Sc2IrSn (P4/mmm)

Sc2IrSn was derived from Sc2RuSn (P4/mmm) by replacing Ru by Ir.

Method
We optimised the atoms and lattice with plane-wave PBEsol, keeping the symmetry. For comparison we relaxed it with the machine-learned potential SevenNet-0.

Computing times, on virtual CPUs of a shared AMD EPYC server
Method | k-points | One run
PBEsol | 12×12×5 | 29 s on 1 CPU
r2SCAN | 12×12×5 | 47 s on 1 CPU
HSE06 | 10×10×4 | 81 s on 2 CPUs
SevenNet-0 | n/a | under 1 s on 1 CPU
One run is the wall time to compute the 4-atom cell from scratch, at fixed geometry with those k-points, plus any analysis of its bands, orbitals and charges, which differs between methods.

The plasma energy is the unscreened one, from the bands' slopes on the Fermi surface, which was sampled on a fine grid of its own, and not on the k-mesh. It is not the plasmon's energy, which is shifted by transitions between bands. Among metals that have been measured, Drude fits to optical data mostly come within 10% of such values for simple and noble metals. They are up to about 40% lower for transition metals and their compounds, and lower still for strongly correlated ones. The mean over directions is a root mean square. Spin-orbit coupling can matter with Ir: in tests on metals with 5d elements, it lowered the plasma energy by 5% typically and 17% at most. The resistivity is only the part that phonons cause in a perfect, ordered crystal, by the Boltzmann equation with harmonic phonons and no thermal expansion. In tests, half of 74 compounds measured 1.1 to 2 times r2SCAN's value, or 1.2 to 2.1 times PBEsol's, in part from their defects. A quarter measured more, carbides often several times as much, and a few about a third less than was computed. Spin-orbit coupling is left out, and can matter with Ir: in tests with Ta, W, Re, Ir and Pt, leaving it out put the resistivity 4 to 36% low. The mean over directions is the inverse of the mean conductivity, and is near a polycrystal's value.

Structure
data_Sc2IrSn
_symmetry_space_group_name_H-M 'P4/mmm'
_symmetry_Int_Tables_number 123
_cell_length_a 3.113
_cell_length_b 3.113
_cell_length_c 7.911
_cell_angle_alpha 90
_cell_angle_beta 90
_cell_angle_gamma 90
loop_
_atom_site_label
_atom_site_fract_x
_atom_site_fract_y
_atom_site_fract_z
Sc1 0 0 0.2111
Ir1 0.5 0.5 0
Sn1 0.5 0.5 0.5

Properties
Formation energy (eV/atom): PBEsol gives −0.811, SevenNet-0 gives −0.846
Volume per atom (Å³): PBEsol gives 19.17, SevenNet-0 gives 20.28
Resistivity from phonons at 300 K (mean over directions), in μΩ cm: PBEsol gives 27.4
Drude plasma energy (mean over directions), in eV: PBEsol gives 3.90

It has no band gap in PBEsol, and the states at the Fermi level are mainly Sc d. It has none in HSE06 either.

Stability
At 0 K, PBEsol finds no imaginary vibration in a supercell of 128 atoms, though SevenNet-0 finds a vibration that is very soft or unstable.